Computed properties of ZrVN2 (Pmm2)

ZrVN2 was built from NbVN2 (Pmm2; itself made from NbN by substitution) by replacing Nb by Zr.

We optimised the atoms and lattice with plane-wave PBE, keeping the symmetry. We then ran the hybrid HSE06 on the result. For comparison we relaxed it with the machine-learned potential PET-OMat-S and r2SCAN.

Computing times, on virtual CPUs of a shared Intel Xeon (Granite Rapids) server
Method | k-points | One run
PBE | 13×13×8 | 1.8 min on 2 CPUs
r2SCAN | 13×13×8 | 2.2 min on 2 CPUs
HSE06 | 7×7×4 | 87 s on 4 CPUs
PET-OMat-S | n/a | under 1 s on 1 CPU
One run is the wall time to compute the 4-atom cell from scratch, at fixed geometry with those k-points, plus any analysis of its bands, orbitals and charges, which differs between methods.

The density of states is a broadened average over interpolated bands, and can be 20% or more from the value at the Fermi level itself. The Fermi velocity is from interpolated bands, which at times puts it 10 to 20% too low. Bulk ZrVN2 was computed with parallel spins. At its relaxed geometry under PBE, the lower of two antiparallel starts ends within 15 meV per magnetic atom, so the true order is left open.

Property | PBE | HSE06 | PET-OMat-S | r2SCAN
Formation energy (eV/atom) | −1.078 | n/a | −1.174 | −1.277
Spin moment per atom (μB) | 0.17 | 0.29 | n/a | 0.25
Volume per atom (Å³) | 10.59 | n/a | 10.48 | 10.53
Bulk modulus (GPa) | n/a | n/a | 261 | n/a
Density of states at E_F (states/eV per atom) | 0.64 | n/a | n/a | 0.42
Mean Fermi velocity (10⁵ m/s) | 2.3 | n/a | n/a | 2.6

It has no band gap in PBE, and the states at the Fermi level are mainly V d and Zr d.

At 0 K, PET-OMat-S finds no imaginary vibration in a supercell of 32 atoms.

The crystal is orthorhombic (Pmm2). Its primitive cell in POSCAR format:
ZrVN2
1.0
2.8003 0 0
0 2.9675 0
0 0 5.0989
N V Zr
2 1 1
Direct
0 0.5 0.854
0 0 0.3154
0.5 0.5 0.1631
0.5 0 0.6675